Relaxed structures: Ti2TaGe2

Films of Ti2TaGe2 with (100) faces were cut to different thicknesses. Each has the bulk's composition, and bare surfaces. Indices refer to the conventional cell of the ordered crystal (P4/mbm). The in-plane lattice was held at the bulk's, and all atoms relaxed.

Ti2TaGe2 (P4/mbm), relaxed in r2SCAN+D3(BJ)-ATM:
{"group": "P4/mbm", "cell": {"a": 6.781, "c": 3.447}, "sites": [["Ge", "4h", 0.1311, 0.3689, 0.5], ["Ta", "2b", 0, 0, 0.5], ["Ti", "4g", 0.1706, 0.6706, 0]]}

The (100) surface of Ti2TaGe2 (P4/mbm), 6.8 Å film, relaxed in r2SCAN:
10
Lattice="6.7992 0 0 0 3.4637 0 0 0 18.6952" pbc="T T F"
Ge 0.905 1.732 6.633
Ti 5.535 0 6.674
Ta 3.411 1.732 7.623
Ge 5.961 1.732 8.555
Ti 1.186 0 8.818
Ti 4.586 0 9.877
Ge 2.562 1.732 10.14
Ta 0.011 1.732 11.072
Ti 2.135 0 12.021
Ge 4.305 1.732 12.062

The (100) surface of Ti2TaGe2 (P4/mbm), 6.8 Å film, relaxed in PBEsol:
10
Lattice="6.7741 0 0 0 3.4195 0 0 0 18.6952" pbc="T T F"
Ge 0.908 1.71 6.631
Ti 5.496 0 6.68
Ta 3.404 1.71 7.641
Ge 5.944 1.71 8.551
Ti 1.183 0 8.82
Ti 4.57 0 9.875
Ge 2.556 1.71 10.144
Ta 0.017 1.71 11.055
Ti 2.109 0 12.015
Ge 4.295 1.71 12.064

The (100) surface of Ti2TaGe2 (P4/mbm), 6.8 Å film, relaxed in r2SCAN+D3(BJ)-ATM:
10
Lattice="6.7806 0 0 0 3.4475 0 0 0 18.6952" pbc="T T F"
Ge 0.904 1.724 6.632
Ti 5.516 0 6.674
Ta 3.4 1.724 7.626
Ge 5.946 1.724 8.555
Ti 1.185 0 8.817
Ti 4.576 0 9.879
Ge 2.556 1.724 10.14
Ta 0.009 1.724 11.069
Ti 2.126 0 12.021
Ge 4.294 1.724 12.063

The (100) surface of Ti2TaGe2 (P4/mbm), 10.2 Å film, relaxed in r2SCAN:
15
Lattice="6.7992 0 0 0 3.4637 0 0 0 22.0822" pbc="T T F"
Ge 0.858 1.732 6.603
Ti 5.452 0 6.661
Ta 3.354 1.732 7.62
Ge 5.916 1.732 8.517
Ti 1.142 0 8.816
Ti 4.571 0 9.89
Ge 2.516 1.732 10.132
Ta 0 1.732 11.041
Ge 4.283 1.732 11.95
Ti 2.228 0 12.193
Ti 5.657 0 13.266
Ge 0.883 1.732 13.565
Ta 3.445 1.732 14.462
Ti 1.348 0 15.421
Ge 5.942 1.732 15.479

The (100) surface of Ti2TaGe2 (P4/mbm), 10.2 Å film, relaxed in PBEsol:
15
Lattice="6.7741 0 0 0 3.4195 0 0 0 22.0822" pbc="T T F"
Ge 0.856 1.71 6.603
Ti 5.404 0 6.673
Ta 3.34 1.71 7.64
Ge 5.894 1.71 8.524
Ti 1.133 0 8.824
Ti 4.553 0 9.894
Ge 2.503 1.71 10.139
Ta 0 1.71 11.041
Ge 4.271 1.71 11.944
Ti 2.222 0 12.189
Ti 5.641 0 13.258
Ge 0.88 1.71 13.559
Ta 3.434 1.71 14.442
Ti 1.37 0 15.409
Ge 5.918 1.71 15.479

The (100) surface of Ti2TaGe2 (P4/mbm), 10.2 Å film, relaxed in r2SCAN+D3(BJ)-ATM:
15
Lattice="6.7806 0 0 0 3.4475 0 0 0 22.0822" pbc="T T F"
Ge 0.857 1.724 6.607
Ti 5.434 0 6.664
Ta 3.344 1.724 7.627
Ge 5.901 1.724 8.522
Ti 1.138 0 8.823
Ti 4.559 0 9.894
Ge 2.51 1.724 10.135
Ta 0 1.724 11.041
Ge 4.271 1.724 11.947
Ti 2.222 0 12.188
Ti 5.643 0 13.259
Ge 0.88 1.724 13.561
Ta 3.436 1.724 14.455
Ti 1.347 0 15.418
Ge 5.924 1.724 15.475

The (100) surface of Ti2TaGe2 (P4/mbm), 13.5 Å film, relaxed in r2SCAN:
20
Lattice="6.7992 0 0 0 3.4637 0 0 0 25.4693" pbc="T T F"
Ti 5.483 0 6.648
Ge 0.894 1.732 6.59
Ta 3.381 1.732 7.614
Ge 5.945 1.732 8.505
Ti 1.164 0 8.813
Ti 4.603 0 9.884
Ge 2.537 1.732 10.123
Ta 0.017 1.732 11.031
Ge 4.311 1.732 11.929
Ti 2.262 0 12.185
Ti 5.661 0 13.284
Ge 0.911 1.732 13.54
Ta 3.417 1.732 14.438
Ge 5.937 1.732 15.346
Ti 1.204 0 15.585
Ti 4.563 0 16.656
Ge 2.545 1.732 16.965
Ta 6.781 1.732 17.855
Ti 2.084 0 18.822
Ge 4.293 1.732 18.88

The (100) surface of Ti2TaGe2 (P4/mbm), 13.5 Å film, relaxed in PBEsol:
20
Lattice="6.7741 0 0 0 3.4195 0 0 0 25.4693" pbc="T T F"
Ge 0.894 1.71 6.597
Ti 5.44 0 6.665
Ta 3.372 1.71 7.64
Ge 5.926 1.71 8.517
Ti 1.159 0 8.825
Ti 4.587 0 9.892
Ge 2.527 1.71 10.135
Ta 0.021 1.71 11.035
Ge 4.301 1.71 11.934
Ti 2.257 0 12.185
Ti 5.644 0 13.284
Ge 0.914 1.71 13.536
Ta 3.408 1.71 14.434
Ge 5.914 1.71 15.335
Ti 1.2 0 15.577
Ti 4.546 0 16.644
Ge 2.539 1.71 16.952
Ta 6.759 1.71 17.829
Ti 2.053 0 18.804
Ge 4.281 1.71 18.872

The (100) surface of Ti2TaGe2 (P4/mbm), 13.5 Å film, relaxed in r2SCAN+D3(BJ)-ATM:
20
Lattice="6.7806 0 0 0 3.4475 0 0 0 25.4693" pbc="T T F"
Ge 0.893 1.724 6.599
Ti 5.466 0 6.655
Ta 3.372 1.724 7.625
Ge 5.929 1.724 8.514
Ti 1.16 0 8.824
Ti 4.591 0 9.892
Ge 2.531 1.724 10.131
Ta 0.018 1.724 11.035
Ge 4.299 1.724 11.931
Ti 2.256 0 12.187
Ti 5.646 0 13.283
Ge 0.908 1.724 13.538
Ta 3.408 1.724 14.434
Ge 5.921 1.724 15.338
Ti 1.2 0 15.577
Ti 4.55 0 16.646
Ge 2.539 1.724 16.955
Ta 6.762 1.724 17.844
Ti 2.075 0 18.814
Ge 4.283 1.724 18.87
